LiLa2AuO2TeS (Pmm2)

LiLa2AuO2TeS was derived from LiLa2AuO2Se2 (P-4m2) by replacing Se by Te, then making a 1 + 1 superlattice of Te and S (100) planes.

VASP relaxed the cell in PBEsol, with PBE PAW potentials (Li_sv, O, S, Te, La, Au), a 520 eV cutoff, Gaussian smearing of 0.02 eV, at least 30 steps in each loop of a response to a field. That geometry also served for the hybrid HSE06 (VASP). A copy was also relaxed with the machine-learned potential MACE-MPA-0+D3(BJ).

Computing times, on virtual CPUs of a shared Intel Xeon server
Method | k-points | One run
PBEsol (VASP) | 6×6×3 | 3.2 min on 1 CPU
r2SCAN (VASP) | 6×6×3 | 2.2 min on 6 CPUs
DD-RSH-CAM (VASP) | 3×3×2 | 3.9 min on 4 CPUs
HSE06 (VASP) | 4×4×2 | 6.7 min on 16 CPUs
MACE-MPA-0+D3(BJ) | n/a | under 1 s on 1 CPU
One run is the wall time to compute the 8-atom cell from scratch, at fixed geometry with those k-points, plus any analysis of its bands, orbitals and charges, which differs between methods. One run of DD-RSH-CAM (VASP) leaves out the run for its permittivity. Semilocal runs correct the energies, forces and stresses of HSE06 (VASP) for a coarse k-mesh, and a single run's time leaves them out.

Spin-orbit coupling is left out of the properties listed below, though the crystal holds Te. The formation energy's elemental references include the S8 molecule. The HSE06 k-mesh is coarse, which can put its gap about 0.05 eV off.

{"space_group": "Pmm2 (No. 25)", "abc_angstrom": [4.085, 4.13, 9.078], "angles": [90, 90, 90], "sites": [["Li", "1a", 0, 0, 0.9779], ["O", "1d", 0.5, 0.5, 0.5148], ["O", "1a", 0, 0, 0.5138], ["S", "1c", 0.5, 0, 0.8129], ["Te", "1b", 0, 0.5, 0.1813], ["La", "1c", 0.5, 0, 0.3844], ["La", "1b", 0, 0.5, 0.6462], ["Au", "1d", 0.5, 0.5, 0.9687]]}

Property | Method and value
Band gap (eV) | PBEsol gives 1.11, HSE06 gives 2.04
Formation energy (eV/atom) | PBEsol gives −2.189, MACE-MPA-0+D3(BJ) gives −2.280
Volume per atom (Å³) | PBEsol gives 19.14, MACE-MPA-0+D3(BJ) gives 19.12
Bulk modulus (GPa) | MACE-MPA-0+D3(BJ) gives 67

In PBEsol the gap is direct; the valence edge is mainly Te p and Au d. VdW-DF2 in the program VASP disagrees on the volume per atom, giving 21.87 Å³.

At 0 K, MACE-MPA-0+D3(BJ) finds no imaginary vibration in a supercell of 32 atoms.